Relaxed structures: K2CdSe2O6

In K2CdSe2O6, one Se atom in 8 was replaced by Al or Bi. All runs used one cell of 44 atoms, in which the atoms and the lattice relaxed.

K2CdSe2O6 (R-3m), relaxed in r2SCAN (VASP):
{"group": "R-3m", "cell": {"a": 5.71, "c": 18.92}, "sites": [["Cd", "3a", 0, 0, 0], ["K", "6c", 0, 0, 0.196], ["O", "18h", 0.0208, 0.5104, 0.2524], ["Se", "6c", 0, 0, 0.3762]]}

K2CdSe2O6 (R-3m), relaxed in PBEsol (GPAW):
{"group": "R-3m", "cell": {"a": 5.689, "c": 18.885}, "sites": [["Cd", "3a", 0, 0, 0], ["K", "6c", 0, 0, 0.1965], ["O", "18h", 0.018, 0.509, 0.2524], ["Se", "6c", 0, 0, 0.3758]]}

Al substituting for Se in K2CdSe2O6 (R-3m), 1 in 8, spin-polarized, relaxed in r2SCAN (VASP):
{"group": "R3m", "cell": {"a": 11.49, "c": 18.74}, "sites": [["Al", "3a", 0, 0, 0.079], ["Cd", "3a", 0, 0, 0.5004], ["Cd", "9b", 0.1675, 0.335, 0.8345], ["K", "3a", 0, 0, 0.2988], ["K", "3a", 0, 0, 0.6979], ["K", "9b", 0.0072, 0.5036, 0.3055], ["K", "9b", 0.1725, 0.3449, 0.0298], ["O", "9b", 0.0774, 0.1548, 0.9184], ["O", "9b", 0.0886, 0.1772, 0.4193], ["O", "9b", 0.1689, 0.0845, 0.0847], ["O", "9b", 0.1781, 0.089, 0.5813], ["O", "18c", 0.0114, 0.255, 0.2486], ["O", "18c", 0.0898, 0.4112, 0.4211], ["Se", "3a", 0, 0, 0.8792], ["Se", "9b", 0.0006, 0.5003, 0.8764], ["Se", "9b", 0.0014, 0.5007, 0.1256]]}

Al substituting for Se in K2CdSe2O6 (R-3m), 1 in 8, spin-polarized, relaxed in PBEsol (GPAW):
{"group": "R3m", "cell": {"a": 11.447, "c": 18.693}, "sites": [["Al", "3a", 0, 0, 0.0796], ["Cd", "3a", 0, 0, 0.5007], ["Cd", "9b", 0.1684, 0.3368, 0.8341], ["K", "3a", 0, 0, 0.2989], ["K", "3a", 0, 0, 0.6983], ["K", "9b", 0.0055, 0.5028, 0.3052], ["K", "9b", 0.1712, 0.3424, 0.0304], ["O", "9b", 0.0782, 0.1563, 0.9173], ["O", "9b", 0.0878, 0.1757, 0.4195], ["O", "9b", 0.1716, 0.0858, 0.084], ["O", "9b", 0.1766, 0.0883, 0.5816], ["O", "18c", 0.01, 0.2544, 0.2489], ["O", "18c", 0.0891, 0.4118, 0.4212], ["Se", "3a", 0, 0, 0.8778], ["Se", "9b", 0.0006, 0.5003, 0.8764], ["Se", "9b", 0.0015, 0.5007, 0.1261]]}

Bi substituting for Se in K2CdSe2O6 (R-3m), 1 in 8, spin-polarized, relaxed in r2SCAN (VASP):
{"group": "R3m", "cell": {"a": 11.565, "c": 18.918}, "sites": [["Bi", "3a", 0, 0, 0.1252], ["Cd", "3a", 0, 0, 0.5011], ["Cd", "9b", 0.0069, 0.5035, 0.4999], ["K", "3a", 0, 0, 0.3114], ["K", "3a", 0, 0, 0.697], ["K", "9b", 0.0088, 0.5044, 0.3038], ["K", "9b", 0.1667, 0.3334, 0.0283], ["O", "9b", 0.0773, 0.1546, 0.9152], ["O", "9b", 0.0886, 0.1772, 0.4208], ["O", "9b", 0.1789, 0.0895, 0.5809], ["O", "9b", 0.1822, 0.0911, 0.0815], ["O", "18c", 0.0115, 0.254, 0.2462], ["O", "18c", 0.0906, 0.4106, 0.4198], ["Se", "3a", 0, 0, 0.8773], ["Se", "9b", 0.0006, 0.5003, 0.1247], ["Se", "9b", 0.1667, 0.3334, 0.2089]]}

Bi substituting for Se in K2CdSe2O6 (R-3m), 1 in 8, spin-polarized, relaxed in PBEsol (GPAW):
{"group": "R3m", "cell": {"a": 11.516, "c": 18.872}, "sites": [["Bi", "3a", 0, 0, 0.1258], ["Cd", "3a", 0, 0, 0.5013], ["Cd", "9b", 0.0059, 0.503, 0.4996], ["K", "3a", 0, 0, 0.3113], ["K", "3a", 0, 0, 0.6975], ["K", "9b", 0.0005, 0.5003, 0.6954], ["K", "9b", 0.0084, 0.5042, 0.3035], ["O", "9b", 0.078, 0.1561, 0.9146], ["O", "9b", 0.0878, 0.1756, 0.4209], ["O", "9b", 0.1776, 0.0888, 0.581], ["O", "9b", 0.1824, 0.0912, 0.0814], ["O", "18c", 0.01, 0.2532, 0.2463], ["O", "18c", 0.0898, 0.4111, 0.4198], ["Se", "3a", 0, 0, 0.8765], ["Se", "9b", 0.0001, 0.5, 0.8753], ["Se", "9b", 0.0007, 0.5004, 0.1252]]}
